Computed properties of Ba7SrS8 (P-6m2)

Ba7SrS8 was built from BaO (P63/mmc) by replacing O by S, then replacing 12.5% of the Ba by Sr in an ordered pattern.

We optimised the atoms and lattice with plane-wave HSE06 in VASP, keeping the symmetry. For comparison we relaxed it with r2SCAN (VASP) and the machine-learned potential MACE-MPA-0.

Computing times, on virtual CPUs of a shared Intel Xeon server
Method | k-points | One run
HSE06 (VASP) | 2×2×2 | 5.9 min on 12 CPUs
r2SCAN (VASP) | 3×3×3 | 5.3 min on 4 CPUs
LMBJ (VASP) | 3×3×3 | 9.8 min on 2 CPUs
DSH (VASP) | 2×2×2 | 3.8 min on 12 CPUs
MACE-MPA-0 | n/a | under 1 s on 1 CPU
One run is the wall time to compute the 16-atom cell from scratch, at fixed geometry with those k-points, plus any analysis of its bands, orbitals and charges, which differs between methods. One run of DSH (VASP) leaves out the run for its permittivity. Semilocal runs correct the energies, forces and stresses of HSE06 (VASP) for a coarse k-mesh, and a single run's time leaves them out.

The formation energy's elemental references include the S8 molecule. The HSE06 k-mesh is coarse, which can put its gap about 0.05 eV off.

Band gap (eV): HSE06 gives 2.86, r2SCAN gives 2.29
Formation energy (eV/atom): HSE06 gives −2.222, r2SCAN gives −2.357, MACE-MPA-0 gives −2.005
Volume per atom (Å³): HSE06 gives 31.73, r2SCAN gives 31.99, MACE-MPA-0 gives 32.88
Bulk modulus (GPa): MACE-MPA-0 gives 40
Harmonic-mean electron mass (m_e): r2SCAN gives 0.588
Harmonic-mean hole mass (m_e): r2SCAN gives 0.53

In HSE06 the gap is direct in this ordered cell; the valence edge is mainly S p; the conduction edge is mainly Ba d.

At 0 K, MACE-MPA-0 finds no imaginary vibration at the zone centre. Its HSE06 energy of mixing from BaS and SrS in the P63/mmc structure is +7 meV/atom.

data_Ba7SrS8
_symmetry_space_group_name_H-M 'P-6m2'
_symmetry_Int_Tables_number 187
_cell_length_a 8.734
_cell_length_b 8.734
_cell_length_c 7.684
_cell_angle_alpha 90
_cell_angle_beta 90
_cell_angle_gamma 120
loop_
_atom_site_label
_atom_site_fract_x
_atom_site_fract_y
_atom_site_fract_z
S1 0.3277 0.1639 0.2537
S2 0.3333 0.6667 0.2488
Sr1 0 0 0.5
Ba1 0.0018 0.5009 0.5
Ba2 0.1658 0.3315 0
Ba3 0.6667 0.3333 0